Relaxed structures: Zn3InAlO6

In Zn3InAlO6, every Al atom was replaced by Sc or Ga. Each began in the structure of Zn3InAlO6, and the atoms and the lattice relaxed within its symmetry.

Zn3InAlO6 (R3m), relaxed in r2SCAN+D3(BJ):
{"group": "R3m", "cell": {"a": 3.239, "c": 41.17}, "sites": [["Al", "3a", 0, 0, 0.1369], ["In", "3a", 0, 0, 0.0017], ["O", "3a", 0, 0, 0.0914], ["O", "3a", 0, 0, 0.1825], ["O", "3a", 0, 0, 0.3083], ["O", "3a", 0, 0, 0.6952], ["O", "3a", 0, 0, 0.8036], ["O", "3a", 0, 0, 0.9123], ["Zn", "3a", 0, 0, 0.2609], ["Zn", "3a", 0, 0, 0.7425], ["Zn", "3a", 0, 0, 0.8647]]}

Zn3InGaO6 (R3m), relaxed in r2SCAN:
{"group": "R3m", "cell": {"a": 3.288, "c": 41.393}, "sites": [["Ga", "3a", 0, 0, 0.8631], ["In", "3a", 0, 0, 0.9988], ["O", "3a", 0, 0, 0.0867], ["O", "3a", 0, 0, 0.1962], ["O", "3a", 0, 0, 0.3058], ["O", "3a", 0, 0, 0.6915], ["O", "3a", 0, 0, 0.8155], ["O", "3a", 0, 0, 0.9105], ["Zn", "3a", 0, 0, 0.1343], ["Zn", "3a", 0, 0, 0.2586], ["Zn", "3a", 0, 0, 0.7389]]}

Zn3InGaO6 (R3m), relaxed in r2SCAN+D3(BJ):
{"group": "R3m", "cell": {"a": 3.279, "c": 41.27}, "sites": [["Ga", "3a", 0, 0, 0.1369], ["In", "3a", 0, 0, 0.0012], ["O", "3a", 0, 0, 0.0895], ["O", "3a", 0, 0, 0.1846], ["O", "3a", 0, 0, 0.3085], ["O", "3a", 0, 0, 0.6942], ["O", "3a", 0, 0, 0.8038], ["O", "3a", 0, 0, 0.9133], ["Zn", "3a", 0, 0, 0.2611], ["Zn", "3a", 0, 0, 0.7414], ["Zn", "3a", 0, 0, 0.8657]]}

Zn3InScO6 (R3m), held on the lattice of Zn3InAlO6, relaxed in r2SCAN:
{"group": "R3m", "cell": {"a": 3.25, "c": 41.262}, "sites": [["In", "3a", 0, 0, 0], ["O", "3a", 0, 0, 0.0848], ["O", "3a", 0, 0, 0.1957], ["O", "3a", 0, 0, 0.3075], ["O", "3a", 0, 0, 0.6919], ["O", "3a", 0, 0, 0.8122], ["O", "3a", 0, 0, 0.9134], ["Sc", "3a", 0, 0, 0.8631], ["Zn", "3a", 0, 0, 0.1316], ["Zn", "3a", 0, 0, 0.2614], ["Zn", "3a", 0, 0, 0.7385]]}

Zn3InScO6 (R3m), held on the lattice of Zn3InAlO6, relaxed in r2SCAN+D3(BJ):
{"group": "R3m", "cell": {"a": 3.24, "c": 41.151}, "sites": [["In", "3a", 0, 0, 0], ["O", "3a", 0, 0, 0.0866], ["O", "3a", 0, 0, 0.1878], ["O", "3a", 0, 0, 0.308], ["O", "3a", 0, 0, 0.6926], ["O", "3a", 0, 0, 0.8043], ["O", "3a", 0, 0, 0.9152], ["Sc", "3a", 0, 0, 0.1369], ["Zn", "3a", 0, 0, 0.2615], ["Zn", "3a", 0, 0, 0.7387], ["Zn", "3a", 0, 0, 0.8684]]}
